Relaxed structures: Ta2O5

Hydrostatic pressure was applied to Ta2O5. The atoms and the lattice relaxed at each pressure.

Ta2O5 (I4/mmm), at 2.5 GPa, relaxed in PBEsol (GPAW):
{"group": "I4/mmm", "cell": {"a": 5.238, "c": 9.481}, "sites": [["O", "2a", 0, 0, 0], ["O", "8f", 0.25, 0.25, 0.25], ["Ta", "4e", 0, 0, 0.1976]]}

Ta2O5 (I4/mmm), at 7.5 GPa, relaxed in PBEsol (GPAW):
{"group": "I4/mmm", "cell": {"a": 5.221, "c": 9.248}, "sites": [["O", "2a", 0, 0, 0], ["O", "8f", 0.25, 0.25, 0.25], ["Ta", "4e", 0, 0, 0.1999]]}
